Relaxed structures: CdO

In CdO, every Cd atom was replaced by Zn or Hg. Each began in the structure of CdO, and the atoms and the lattice relaxed within its symmetry.

CdO (P63mc), relaxed in SCAN+rVV10 (VASP):
{"group": "P6_3mc", "cell": {"a": 3.644, "c": 5.643}, "sites": [["Cd", "2b", "1/3", "2/3", 0.5048], ["O", "2b", "1/3", "2/3", 0.8979]]}

CdO (P63mc), relaxed in LDA (CP2K):
{"group": "P6_3mc", "cell": {"a": 3.603, "c": 5.628}, "sites": [["Cd", "2b", "1/3", "2/3", 0.5065], ["O", "2b", "1/3", "2/3", 0.8962]]}

HgO (P63mc), relaxed in r2SCAN (our DFT code):
{"group": "P6_3mc", "cell": {"a": 3.837, "c": 5.365}, "sites": [["Hg", "2b", "1/3", "2/3", 0.4709], ["O", "2b", "1/3", "2/3", 0.9318]]}

HgO (P63mc), relaxed in HSE06 (our DFT code) (doubtful: it relaxed to a cell whose proportions differ from the given one's by over 8%):
{"group": "P6_3mc", "cell": {"a": 3.763, "c": 5.71}, "sites": [["Hg", "2b", "1/3", "2/3", 0.4935], ["O", "2b", "1/3", "2/3", 0.9092]]}

HgO (P63mc), held on the lattice of CdO, relaxed in r2SCAN (our DFT code):
{"group": "P6_3mc", "cell": {"a": 3.652, "c": 5.627}, "sites": [["Hg", "2b", "1/3", "2/3", 0.4968], ["O", "2b", "1/3", "2/3", 0.9059]]}

HgO (P63mc), held on the lattice of CdO, relaxed in PBEsol (our DFT code):
{"group": "P6_3mc", "cell": {"a": 3.624, "c": 5.656}, "sites": [["Hg", "2b", "1/3", "2/3", 0.5009], ["O", "2b", "1/3", "2/3", 0.9018]]}

HgO (P63mc), held on the lattice of CdO, relaxed in SCAN+rVV10 (VASP):
{"group": "P6_3mc", "cell": {"a": 3.644, "c": 5.643}, "sites": [["Hg", "2b", "1/3", "2/3", 0.4983], ["O", "2b", "1/3", "2/3", 0.9044]]}

HgO (P63mc), held on the lattice of CdO, relaxed in HSE06 (our DFT code):
{"group": "P6_3mc", "cell": {"a": 3.634, "c": 5.705}, "sites": [["Hg", "2b", "1/3", "2/3", 0.5028], ["O", "2b", "1/3", "2/3", 0.8999]]}

HgO (P63mc), held on the lattice of CdO, relaxed in LDA (CP2K):
{"group": "P6_3mc", "cell": {"a": 3.603, "c": 5.628}, "sites": [["Hg", "2b", "1/3", "2/3", 0.5021], ["O", "2b", "1/3", "2/3", 0.9006]]}
